Orthorhombic Ti4Fe2Ir4Pd2Zn3Ga from first principles

This crystal was derived from Ti2FeIr2PdAl2 (P-4m2) by replacing Al by Zn, then replacing 25% of the Zn by Ga in an ordered pattern.

The geometry is from r2SCAN (our DFT code, 500 eV cutoff) under symmetry constraints. Single-point runs followed with the hybrid HSE06 (our DFT code). Values from PBEsol (our DFT code) and the machine-learned potential MACE-MPA-0 follow a separate relaxation.

Computing times, on virtual CPUs of a shared AMD EPYC server
Method | k-points | One run
r2SCAN (our DFT code) | 5×5×5 | 2.4 min on 1 CPU
r2SCAN (VASP) | 5×5×5 | not given
PBEsol (our DFT code) | 5×5×5 | 86 s on 1 CPU
v2-sregTM (VASP) | 5×5×5 | not given
r2SCAN (our DFT code, second run) | 5×5×5 | 87 s on 1 CPU
HISS (our DFT code) | 5×5×5 | 2.9 min on 8 CPUs
HSE06 (our DFT code) | 5×5×5 | 88 s on 8 CPUs
MACE-MPA-0 | n/a | under 1 s on 1 CPU
One run is the wall time to compute the 16-atom cell from scratch, at fixed geometry with those k-points, plus any analysis of its bands, orbitals and charges, which differs between methods.

The properties listed below are for a state with no moment on Fe. HSE06 tends to make a metal's bands too wide and its moments too large, so a GGA is often nearer to measurement. The density of states is a broadened average over interpolated bands, and can be 20% or more from the value at the Fermi level itself.

Orthorhombic, Fmm2 (No. 42), with a = 8.422 Å, b = 8.437 Å, c = 12.384 Å
Ga 4a (0, 0, 0.1282)
Zn 4a (0, 0, 0.6284), 8b (1/4, 1/4, 0.3720)
Ti 4a (0, 0, 0.8677), 4a (0, 0, 0.3681), 8b (1/4, 1/4, 0.1320)
Fe 8d (0.249, 0, 0.2498)
Pd 8c (0, 0.249, 0.4995)
Ir 8c (0, 0.249, 0.2497), 8d (0.249, 0, 0.0008)

Formation energy (eV/atom): r2SCAN gives −0.603, PBEsol gives −0.607, MACE-MPA-0 gives −0.572
Volume per atom (Å³): r2SCAN gives 13.75, PBEsol gives 13.55, MACE-MPA-0 gives 14.12
Bulk modulus (GPa): MACE-MPA-0 gives 183
Density of states within 0.4 eV of E_F (states/eV per atom): r2SCAN gives 0.28, HSE06 gives 0.19, PBEsol gives 0.36

It has no band gap in r2SCAN. It has none in HISS or HSE06 either.

At 0 K, MACE-MPA-0 finds no imaginary vibration in a supercell of 64 atoms. Its r2SCAN energy of mixing from Ti2FeIr2PdZn2 and Ti2FeIr2PdGa2 in the P-4m2 structure is −9 meV/atom.